Crystal record: Ge2SbInO5 (P3m1)

Ge2SbInO5 was built from Ge2SbAuO5 (P3m1; itself made from Ge2Sb2Te5 by substitution) by replacing Au by In.

How was it computed?
rev-vdW-DF2: plane-wave DFT (VASP), gave the structure

Computing times, on virtual CPUs of a shared server
Method | k-points | One run
rev-vdW-DF2 (VASP) | 12×12×2 | 2.9 min on 2 CPUs
LAK (VASP) | 12×12×2 | 11 min on 2 CPUs
One run is the wall time to compute the 9-atom cell from scratch, at fixed geometry with those k-points, plus any analysis of its bands, orbitals and charges, which differs between methods.

A machine-learned potential finds that this structure, once disturbed, distorts and gains at least 224 meV per atom. The density of states is a broadened average over interpolated bands, and can be 20% or more from the value at the Fermi level itself.

Where are the atoms?
The crystal is trigonal (P3m1). Its primitive cell in JSON:
{"lattice_angstrom": [[3.3837, 0.0, 0.0], [-1.6918, 2.9303, 0.0], [0.0, 0.0, 14.4044]], "species": ["O", "O", "O", "O", "O", "Ge", "Ge", "Sb", "In"], "fractional": [[0.0, 0.0, 0.9775], [0.6667, 0.3333, 0.7589], [0.3333, 0.6667, 0.1519], [0.3333, 0.6667, 0.6168], [0.6667, 0.3333, 0.3032], [0.3333, 0.6667, 0.924], [0.6667, 0.3333, 0.1781], [0.0, 0.0, 0.6863], [0.0, 0.0, 0.4033]]}

What does the calculation predict?
Formation energy (eV/atom): rev-vdW-DF2 gives −1.051
Volume per atom (Å³): rev-vdW-DF2 gives 15.87
Density of states at E_F (states/eV per atom): rev-vdW-DF2 gives 0.32

It has no band gap in rev-vdW-DF2.